Trigonal Mg6HgSe3Te4 from first principles

Mg6HgSe3Te4 was derived from Cd6HgSe3Te4 (R3m; itself made from CdTe by substitution) by replacing Cd by Mg.

Method
Structure relaxed by r2SCAN in a DFT program. Also run on that structure: r2SCAN+SOC. Relaxed separately: the hybrid HSE06 and PBEsol.

Computing times, on virtual CPUs of a shared AMD EPYC server
Method | k-points | One run
r2SCAN | 7×7×7 | 3.2 min on 2 CPUs
PBEsol | 7×7×7 | 2.1 min on 2 CPUs
r2SCAN+SOC | 7×7×7 | 2.2 min on 8 CPUs
HISS | 4×4×4 | 91 s on 6 CPUs
HSE06 | 4×4×4 | 90 s on 6 CPUs
One run is the wall time to compute the 14-atom cell from scratch, at fixed geometry with those k-points, plus any analysis of its bands, orbitals and charges, which differs between methods. Semilocal runs correct the energies, forces and stresses of HISS and HSE06 for a coarse k-mesh, and a single run's time leaves them out.

The HSE06 k-mesh is coarse, which can put its gap about 0.1 eV off.

Structure
The crystal is trigonal (R3m). Its primitive cell in POSCAR format:
Mg6HgSe3Te4
1.0
4.4294 0 0
-2.2147 -3.836 0
0 2.5573 -25.3429
Se Mg Te Hg
3 6 4 1
Direct
0.0346 0.0692 0.1037
0.1786 0.3572 0.5358
0.3251 0.6501 0.9752
0.0006 0.0012 0.0018
0.7107 0.4214 0.1321
0.4276 0.8553 0.2829
0.1447 0.2894 0.434
0.8547 0.7094 0.564
0.5716 0.1432 0.7148
0.7475 0.495 0.2425
0.4645 0.9289 0.3934
0.8915 0.783 0.6746
0.6084 0.2169 0.8253
0.2899 0.5798 0.8697

Hg has 1 Se at 2.67 and 3 Te at 2.79 Å.

Stability
At 0 K, r2SCAN finds no imaginary vibration at the zone centre.

Properties
Property | r2SCAN | HSE06 | PBEsol | r2SCAN+SOC
Band gap (eV) | 1.25 | 1.58 | 0.78 | 1.00
Formation energy (eV/atom) | −1.067 | −1.051 | −0.857 | n/a
Volume per atom (Å³) | 30.76 | 30.77 | 30.38 | n/a
Harmonic-mean electron mass (m_e) | 0.170 | 0.169 | n/a | n/a
Harmonic-mean hole mass (m_e) | 0.30 | 0.31 | n/a | n/a
Highest TO phonon at Γ (cm⁻¹) | 314 | n/a | 307 | n/a

In r2SCAN the gap is direct; the valence edge is mainly Te p.